Relaxed structures: Pb4SnS4Te

A uniaxial stress strained Pb4SnS4Te along [010]. Positive strain is tensile. Indices refer to the conventional cell of the ordered crystal (Cm). On the hexagonal axes of the simpler crystal in which Sn and Pb aren't told apart, [010] is of the type <11-20>. The atoms and the rest of the lattice relaxed, so that the only stress is the imposed one.

Pb4SnS4Te (started in R3m), relaxed in LDA (CP2K):
{"group": "Cm", "cell": {"a": 7.226, "b": 4.172, "c": 17.143, "beta": 98.07}, "sites": [["Pb", "2a", 0.0981, 0.5, 0.7941], ["Pb", "2a", 0.2002, 0, 0.6006], ["Pb", "2a", 0.3024, 0.5, 0.4071], ["Pb", "2a", 0.4959, 0.5, 0.9876], ["S", "2a", 0.102, 0, 0.3061], ["S", "2a", 0.296, 0, 0.8882], ["S", "2a", 0.398, 0.5, 0.6944], ["S", "2a", 0.5, 0, 0.5], ["Sn", "2a", 0.4062, 0, 0.2183], ["Te", "2a", 0.2012, 0.5, 0.1036]]}

Pb4SnS4Te (R3m), +1.5% uniaxial strain along [010], relaxed in PBEsol (VASP):
{"group": "Cm", "cell": {"a": 7.295, "b": 4.293, "c": 17.315, "beta": 98.54}, "sites": [["Pb", "2a", 0.0983, 0.5, 0.7934], ["Pb", "2a", 0.1997, 0, 0.5992], ["Pb", "2a", 0.3009, 0.5, 0.405], ["Pb", "2a", 0.4965, 0.5, 0.9873], ["S", "2a", 0.0004, 0.5, 0.5005], ["S", "2a", 0.1023, 0, 0.306], ["S", "2a", 0.2971, 0, 0.89], ["S", "2a", 0.3988, 0.5, 0.6955], ["Sn", "2a", 0.4043, 0, 0.2177], ["Te", "2a", 0.2018, 0.5, 0.1055]]}

Pb4SnS4Te (R3m), +1.5% uniaxial strain along [010], relaxed in LDA (CP2K):
{"group": "Cm", "cell": {"a": 7.198, "b": 4.234, "c": 17.063, "beta": 98.54}, "sites": [["Pb", "2a", 0.0979, 0.5, 0.7936], ["Pb", "2a", 0.1995, 0, 0.6002], ["Pb", "2a", 0.301, 0.5, 0.4068], ["Pb", "2a", 0.4958, 0.5, 0.9869], ["S", "2a", 0.001, 0.5, 0.5006], ["S", "2a", 0.1031, 0, 0.3067], ["S", "2a", 0.2971, 0, 0.8886], ["S", "2a", 0.3991, 0.5, 0.6948], ["Sn", "2a", 0.4041, 0, 0.2181], ["Te", "2a", 0.2016, 0.5, 0.1038]]}

Pb4SnS4Te (R3m), +3% uniaxial strain along [010], relaxed in PBEsol (VASP):
{"group": "Cm", "cell": {"a": 7.264, "b": 4.357, "c": 17.233, "beta": 99.0}, "sites": [["Pb", "2a", 0.0986, 0.5, 0.7932], ["Pb", "2a", 0.1995, 0, 0.5991], ["Pb", "2a", 0.3, 0.5, 0.4049], ["Pb", "2a", 0.4968, 0.5, 0.9871], ["S", "2a", 0.0008, 0.5, 0.5007], ["S", "2a", 0.1028, 0, 0.3063], ["S", "2a", 0.2978, 0, 0.89], ["S", "2a", 0.3994, 0.5, 0.6955], ["Sn", "2a", 0.4025, 0, 0.2177], ["Te", "2a", 0.2019, 0.5, 0.1055]]}

Pb4SnS4Te (R3m), +3% uniaxial strain along [010], relaxed in LDA (CP2K):
{"group": "Cm", "cell": {"a": 7.168, "b": 4.296, "c": 16.987, "beta": 98.99}, "sites": [["Pb", "2a", 0.0985, 0.5, 0.7934], ["Pb", "2a", 0.1994, 0, 0.6], ["Pb", "2a", 0.3001, 0.5, 0.4067], ["Pb", "2a", 0.4965, 0.5, 0.9866], ["S", "2a", 0.0011, 0.5, 0.5008], ["S", "2a", 0.1033, 0, 0.307], ["S", "2a", 0.2975, 0, 0.8887], ["S", "2a", 0.3994, 0.5, 0.695], ["Sn", "2a", 0.4027, 0, 0.218], ["Te", "2a", 0.2015, 0.5, 0.1038]]}

Pb4SnS4Te (R3m), +4.5% uniaxial strain along [010], relaxed in PBEsol (VASP):
{"group": "Cm", "cell": {"a": 7.234, "b": 4.42, "c": 17.149, "beta": 99.45}, "sites": [["Pb", "2a", 0.0991, 0.5, 0.7931], ["Pb", "2a", 0.1994, 0, 0.599], ["Pb", "2a", 0.2991, 0.5, 0.4049], ["Pb", "2a", 0.4975, 0.5, 0.9869], ["S", "2a", 0.0011, 0.5, 0.5008], ["S", "2a", 0.103, 0, 0.3065], ["S", "2a", 0.2983, 0, 0.89], ["S", "2a", 0.3998, 0.5, 0.6956], ["Sn", "2a", 0.4008, 0, 0.2178], ["Te", "2a", 0.2019, 0.5, 0.1055]]}

Pb4SnS4Te (R3m), +4.5% uniaxial strain along [010], relaxed in LDA (CP2K):
{"group": "Cm", "cell": {"a": 7.139, "b": 4.359, "c": 16.905, "beta": 99.43}, "sites": [["Pb", "2a", 0.099, 0.5, 0.7931], ["Pb", "2a", 0.1992, 0, 0.5998], ["Pb", "2a", 0.2991, 0.5, 0.4065], ["Pb", "2a", 0.497, 0.5, 0.9862], ["S", "2a", 0.0015, 0.5, 0.5011], ["S", "2a", 0.1037, 0, 0.3074], ["S", "2a", 0.2981, 0, 0.8888], ["S", "2a", 0.3999, 0.5, 0.6952], ["Sn", "2a", 0.4011, 0, 0.218], ["Te", "2a", 0.2015, 0.5, 0.1039]]}

Pb4SnS4Te (R3m), +4.5% uniaxial strain along [010], other dimensions held, relaxed in PBEsol (VASP):
{"group": "Cm", "cell": {"a": 7.326, "b": 4.42, "c": 17.394, "beta": 98.07}, "sites": [["Pb", "2a", 0.0043, 0, 0.0136], ["Pb", "2a", 0.2041, 0, 0.5958], ["Pb", "2a", 0.3031, 0.5, 0.4016], ["Pb", "2a", 0.4031, 0, 0.2074], ["S", "2a", 0.0967, 0, 0.3036], ["S", "2a", 0.1982, 0.5, 0.1091], ["S", "2a", 0.3937, 0.5, 0.6928], ["S", "2a", 0.4954, 0, 0.4984], ["Sn", "2a", 0.105, 0.5, 0.7833], ["Te", "2a", 0.2962, 0, 0.8944]]}

Pb4SnS4Te (R3m), +4.5% uniaxial strain along [010], other dimensions held, relaxed in LDA (CP2K):
{"group": "Cm", "cell": {"a": 7.227, "b": 4.359, "c": 17.145, "beta": 98.07}, "sites": [["Pb", "2a", 0.0092, 0, 0.0157], ["Pb", "2a", 0.2087, 0, 0.5957], ["Pb", "2a", 0.3087, 0.5, 0.4022], ["Pb", "2a", 0.4087, 0, 0.2088], ["S", "2a", 0.0914, 0, 0.3024], ["S", "2a", 0.1937, 0.5, 0.1087], ["S", "2a", 0.388, 0.5, 0.6904], ["S", "2a", 0.4898, 0, 0.4965], ["Sn", "2a", 0.1082, 0.5, 0.7844], ["Te", "2a", 0.2937, 0, 0.8951]]}
